Relaxed structures: Sr3HfZr2O9

In Sr3HfZr2O9, every Zr atom was replaced by Mn, Nb or Sn. Each began in the structure of Sr3HfZr2O9, and the atoms and the lattice relaxed within its symmetry.

Sr3HfMn2O9 (P4/mmm), spin-polarized, not the ground state, relaxed in r2SCAN (VASP):
{"group": "P4/mmm", "cell": {"a": 3.948, "c": 11.628}, "sites": [["Hf", "1d", 0.5, 0.5, 0.5], ["Mn", "2h", 0.5, 0.5, 0.1617], ["O", "1c", 0.5, 0.5, 0], ["O", "2e", 0, 0.5, 0.5], ["O", "2h", 0.5, 0.5, 0.3207], ["O", "4i", 0, 0.5, 0.1621], ["Sr", "1a", 0, 0, 0], ["Sr", "2g", 0, 0, 0.3188]]}

Sr3HfMn2O9 (P4/mmm), spin-polarized, not the ground state, relaxed in PBEsol (VASP):
{"group": "P4/mmm", "cell": {"a": 3.939, "c": 11.537}, "sites": [["Hf", "1d", 0.5, 0.5, 0.5], ["Mn", "2h", 0.5, 0.5, 0.1612], ["O", "1c", 0.5, 0.5, 0], ["O", "2e", 0, 0.5, 0.5], ["O", "2h", 0.5, 0.5, 0.3201], ["O", "4i", 0, 0.5, 0.1616], ["Sr", "1a", 0, 0, 0], ["Sr", "2g", 0, 0, 0.3176]]}

Sr3HfNb2O9 (P4/mmm), relaxed in PBEsol (VASP):
{"group": "P4/mmm", "cell": {"a": 4.04, "c": 12.16}, "sites": [["Hf", "1d", 0.5, 0.5, 0.5], ["Nb", "2h", 0.5, 0.5, 0.1639], ["O", "1c", 0.5, 0.5, 0], ["O", "2e", 0, 0.5, 0.5], ["O", "2h", 0.5, 0.5, 0.3309], ["O", "4i", 0, 0.5, 0.1645], ["Sr", "1a", 0, 0, 0], ["Sr", "2g", 0, 0, 0.332]]}
